Na5YSe2S2 (P21)

This crystal was derived from Na5InS4 (P21/m) by replacing 50% of the S by Se in an ordered pattern, then replacing In by Y.

PBEsol: plane-wave DFT (VASP), gave the structure
HSE06@PBE: hybrid DFT (GPAW), at the PBEsol geometry
PET-OMat-S: machine-learned potential, relaxed for itself
r2SCAN: meta-GGA DFT (VASP), at the PBEsol geometry

Computing times, on virtual CPUs of a shared server
Method | k-points | One run
PBEsol (VASP) | 3×3×3 | not given
r2SCAN (VASP) | 3×3×3 | not given
HSE06@PBE (GPAW) | 2×1×2 | 2 min on 4 CPUs
PET-OMat-S | n/a | under 1 s on 1 CPU
One run is the wall time to compute the 20-atom cell from scratch, at fixed geometry with those k-points, plus any analysis of its bands, orbitals and charges, which differs between methods.

The formation energy's elemental references include the S8 molecule.

data_Na5YSe2S2
_symmetry_space_group_name_H-M 'P21'
_symmetry_Int_Tables_number 4
_cell_length_a 6.631
_cell_length_b 9.286
_cell_length_c 8.091
_cell_angle_alpha 90
_cell_angle_beta 90
_cell_angle_gamma 90
loop_
_atom_site_label
_atom_site_fract_x
_atom_site_fract_y
_atom_site_fract_z
Na1 0.3151 0.492 0.3373
Na2 0.3385 0.0155 0.3384
Na3 0.03 0.753 0.4936
Na4 0.6864 0.241 0.1589
Na5 0.0157 0.991 0.0139
Se1 0.2252 0.251 0.1403
S1 0.23 0.4859 0.6729
Se2 0.2236 0.0094 0.673
S2 0.2643 0.7559 0.1816
Y1 0.348 0.2551 0.8214

Band gap (eV): PBEsol gives 2.46, HSE06@PBE gives 3.49, r2SCAN gives 3.20
Formation energy (eV/atom): PBEsol gives −1.266, PET-OMat-S gives −1.294
Volume per atom (Å³): PBEsol gives 24.91, PET-OMat-S gives 26.32
Bulk modulus (GPa): PET-OMat-S gives 22
Harmonic-mean electron mass (m_e): PBEsol gives 0.320
Harmonic-mean hole mass (m_e): PBEsol gives 1.83

In PBEsol the gap is indirect; the valence edge is mainly Se p and S p; the conduction edge is mainly Na s, Se s and S s.

At 0 K, PET-OMat-S finds no imaginary vibration in a supercell of 80 atoms.